Relaxed structures: FeNiZnSn

In FeNiZnSn, every Fe atom was replaced by Mn, Co or Ru. Each began in the structure of FeNiZnSn, and the atoms and the lattice relaxed within its symmetry.

FeNiZnSn (P4mm), spin-polarized, relaxed in PBE (Quantum ESPRESSO):
{"group": "P4mm", "cell": {"a": 3.012, "c": 6.416}, "sites": [["Fe", "1a", 0, 0, 0.9726], ["Ni", "1a", 0, 0, 0.5248], ["Sn", "1b", 0.5, 0.5, 0.2634], ["Zn", "1b", 0.5, 0.5, 0.7392]]}

RuNiZnSn (P4mm), held on the lattice of FeNiZnSn, relaxed in PBE (Quantum ESPRESSO):
{"group": "P4mm", "cell": {"a": 3.012, "c": 6.416}, "sites": [["Ni", "1a", 0, 0, 0.5153], ["Ru", "1a", 0, 0, 0.9883], ["Sn", "1b", 0.5, 0.5, 0.2549], ["Zn", "1b", 0.5, 0.5, 0.7414]]}
